Computed properties of VTa2SiC4 (R3m)

VTa2SiC4 was built from ZrNb2SiC4 (R3m; itself made from HfNb2VC4 by substitution) by replacing Nb by Ta, then replacing Zr by V.

Structure relaxed by r2SCAN in the program VASP. Also run on that structure: RPA@r2SCAN (VASP). Relaxed separately: the machine-learned potential SevenNet-l3i5.

Computing times, on virtual CPUs of a shared Intel Xeon server
Method | k-points | One run
r2SCAN (VASP) | 14×14×14 | not given
RPA@r2SCAN (VASP) | n/a | not given
SevenNet-l3i5 | n/a | 1.6 s on 1 CPU
PBEsol+DMFT (w2dynamics) | 12×12×12 | 14 min on 8 CPUs
One run is the wall time to compute the 8-atom cell from scratch, at fixed geometry with those k-points, plus any analysis of its bands, orbitals and charges, which differs between methods. The RPA's time for a cell covers about twenty starts of its program, on the primitive cell and several k-meshes, which count as one run. DMFT's k-points and times are for primitive cells, which can have fewer atoms, and one run covers its bands and all the iterations of its loop.

A machine-learned potential finds that this structure, once disturbed, distorts and gains at least 110 meV per atom. The formation energy's elemental references include diamond-cubic C. The RPA's numerical error is about 5 meV per atom in a crystal with a clear gap and 15 in one without, or at times three times that, so it doesn't resolve smaller differences. The density of states is a broadened average over interpolated bands, and can be 20% or more from the value at the Fermi level itself.

The crystal is trigonal (R3m). Its primitive cell in JSON:
{"lattice_angstrom": [[1.5164, 2.6264, 0.0], [-1.5164, 2.6264, 0.0], [0.0, -1.7509, 10.0734]], "species": ["C", "C", "C", "C", "Si", "V", "Ta", "Ta"], "fractional": [[0.1247, 0.1247, 0.3741], [0.3701, 0.3701, 0.1103], [0.6218, 0.6218, 0.8653], [0.8812, 0.8812, 0.6435], [0.2534, 0.2534, 0.7602], [0.0003, 0.0003, 0.0008], [0.5013, 0.5013, 0.5038], [0.7473, 0.7473, 0.242]]}

At 0 K, SevenNet-l3i5 finds no imaginary vibration in a supercell of 32 atoms.

Formation energy (eV/atom): r2SCAN gives −0.275, RPA@r2SCAN gives −0.262, SevenNet-l3i5 gives −0.232
Volume per atom (Å³): r2SCAN gives 10.03, SevenNet-l3i5 gives 10.11
Bulk modulus (GPa): SevenNet-l3i5 gives 297
Density of states at E_F (states/eV per atom): r2SCAN gives 0.37

It has no band gap in r2SCAN, and the states at the Fermi level are mainly V d and Ta d. Dynamical mean-field theory (PBEsol+DMFT in w2dynamics; U = 4.9 eV and J = 0.64 eV on V d) describes the paramagnet at 600 K. Such results depend on U and J. The paramagnet is a Fermi liquid. It has a mass enhancement of 1.1 and no large unscreened d moment.